Relaxed structures: Mo2S3Te

In Mo2S3Te, one Te atom in 6 was replaced by As or Sb. All runs used one cell of 36 atoms, in which the atoms and the lattice relaxed.

Mo2S3Te (P-6m2), relaxed in PBE+D3(BJ) (VASP):
{"group": "P-6m2", "cell": {"a": 3.228, "c": 24.979}, "sites": [["Mo", "1c", "1/3", "2/3", 0], ["Mo", "1d", "1/3", "2/3", 0.5], ["Mo", "2i", "2/3", "1/3", 0.2395], ["S", "2h", "1/3", "2/3", 0.178], ["S", "2h", "1/3", "2/3", 0.3012], ["S", "2i", "2/3", "1/3", 0.0616], ["Te", "2i", "2/3", "1/3", 0.4226]]}

As substituting for Te in Mo2S3Te (P-6m2), 1 in 6, relaxed in PBE+D3(BJ) (VASP):
{"group": "P31m", "cell": {"a": 5.549, "c": 25.04}, "sites": [["As", "1a", 0, 0, 0.9477], ["Mo", "1a", 0, 0, 0.1354], ["Mo", "1a", 0, 0, 0.6145], ["Mo", "2b", "1/3", "2/3", 0.1352], ["Mo", "2b", "1/3", "2/3", 0.6145], ["Mo", "3c", 0, 0.6667, 0.3749], ["Mo", "3c", 0, 0.6712, 0.8763], ["S", "1a", 0, 0, 0.3131], ["S", "1a", 0, 0, 0.4367], ["S", "2b", "1/3", "2/3", 0.3131], ["S", "2b", "1/3", "2/3", 0.4367], ["S", "3c", 0, 0.6663, 0.197], ["S", "3c", 0, 0.6666, 0.6763], ["S", "3c", 0, 0.6667, 0.5527], ["S", "3c", 0, 0.668, 0.0733], ["Te", "1a", 0, 0, 0.7975], ["Te", "2b", "1/3", "2/3", 0.7983], ["Te", "2b", "1/3", "2/3", 0.954]]}

Sb substituting for Te in Mo2S3Te (P-6m2), 1 in 6, relaxed in PBE+D3(BJ) (VASP):
{"group": "P31m", "cell": {"a": 5.557, "c": 25.131}, "sites": [["Mo", "1a", 0, 0, 0.1365], ["Mo", "1a", 0, 0, 0.6136], ["Mo", "2b", "1/3", "2/3", 0.1365], ["Mo", "2b", "1/3", "2/3", 0.6136], ["Mo", "3c", 0, 0.6623, 0.8741], ["Mo", "3c", 0, 0.6667, 0.3751], ["S", "1a", 0, 0, 0.3136], ["S", "1a", 0, 0, 0.4366], ["S", "2b", "1/3", "2/3", 0.3136], ["S", "2b", "1/3", "2/3", 0.4366], ["S", "3c", 0, 0.6666, 0.5521], ["S", "3c", 0, 0.6667, 0.198], ["S", "3c", 0, 0.6668, 0.6752], ["S", "3c", 0, 0.6669, 0.0748], ["Sb", "1a", 0, 0, 0.9557], ["Te", "1a", 0, 0, 0.7977], ["Te", "2b", "1/3", "2/3", 0.7958], ["Te", "2b", "1/3", "2/3", 0.953]]}
